Relaxed structures: HfTiMoPd

One point defect at a time was put into HfTiMoPd: Mo vacancy; Hf-on-Pd antisite. The perfect cell has 32 atoms. Its lattice was held, and the atoms relaxed.

A neutral Mo vacancy in HfTiMoPd (P4mm), 32-atom cell, relaxed in r2SCAN (VASP):
{"group": "I4mm", "cell": {"a": 9.188, "c": 12.778}, "sites": [["Hf", "8d", 0, 0.246, 0.0017], ["Hf", "8d", 0, 0.2514, 0.4986], ["Mo", "2a", 0, 0, 0.6272], ["Mo", "4b", 0, 0.5, 0.1278], ["Mo", "8c", 0.2494, 0.2494, 0.1273], ["Pd", "2a", 0, 0, 0.3679], ["Pd", "2a", 0, 0, 0.8672], ["Pd", "4b", 0, 0.5, 0.3692], ["Pd", "8c", 0.2499, 0.2499, 0.3685], ["Ti", "8d", 0, 0.2461, 0.2368], ["Ti", "8d", 0, 0.2512, 0.7394]]}

A neutral Mo vacancy in HfTiMoPd (P4mm), 32-atom cell, relaxed in PBEsol (VASP):
{"group": "I4mm", "cell": {"a": 9.113, "c": 12.656}, "sites": [["Hf", "8d", 0, 0.2459, 0.0015], ["Hf", "8d", 0, 0.2514, 0.4984], ["Mo", "2a", 0, 0, 0.6277], ["Mo", "4b", 0, 0.5, 0.1278], ["Mo", "8c", 0.2497, 0.2497, 0.1277], ["Pd", "2a", 0, 0, 0.3673], ["Pd", "2a", 0, 0, 0.8668], ["Pd", "4b", 0, 0.5, 0.3685], ["Pd", "8c", 0.2499, 0.2499, 0.3681], ["Ti", "8d", 0, 0.2464, 0.2373], ["Ti", "8d", 0, 0.2512, 0.7398]]}

A neutral Hf-on-Pd antisite in HfTiMoPd (P4mm), 32-atom cell, relaxed in r2SCAN (VASP):
{"group": "I4mm", "cell": {"a": 9.188, "c": 12.778}, "sites": [["Hf", "2a", 0, 0, 0.3526], ["Hf", "8d", 0, 0.2482, 0.9986], ["Hf", "8d", 0, 0.2538, 0.5018], ["Mo", "2a", 0, 0, 0.1367], ["Mo", "2a", 0, 0, 0.6231], ["Mo", "4b", 0, 0.5, 0.1269], ["Mo", "8c", 0.2497, 0.2497, 0.6276], ["Pd", "2a", 0, 0, 0.8675], ["Pd", "4b", 0, 0.5, 0.3692], ["Pd", "8c", 0.2475, 0.2475, 0.3689], ["Ti", "8d", 0, 0.2464, 0.7399], ["Ti", "8d", 0, 0.2625, 0.2386]]}

A neutral Hf-on-Pd antisite in HfTiMoPd (P4mm), 32-atom cell, relaxed in PBEsol (VASP):
{"group": "I4mm", "cell": {"a": 9.113, "c": 12.656}, "sites": [["Hf", "2a", 0, 0, 0.3541], ["Hf", "8d", 0, 0.248, 0.9983], ["Hf", "8d", 0, 0.2539, 0.5017], ["Mo", "2a", 0, 0, 0.1363], ["Mo", "2a", 0, 0, 0.6233], ["Mo", "4b", 0, 0.5, 0.1273], ["Mo", "8c", 0.2497, 0.2497, 0.6278], ["Pd", "2a", 0, 0, 0.8668], ["Pd", "4b", 0, 0.5, 0.3686], ["Pd", "8c", 0.2476, 0.2476, 0.3683], ["Ti", "8d", 0, 0.2464, 0.7403], ["Ti", "8d", 0, 0.2619, 0.2389]]}
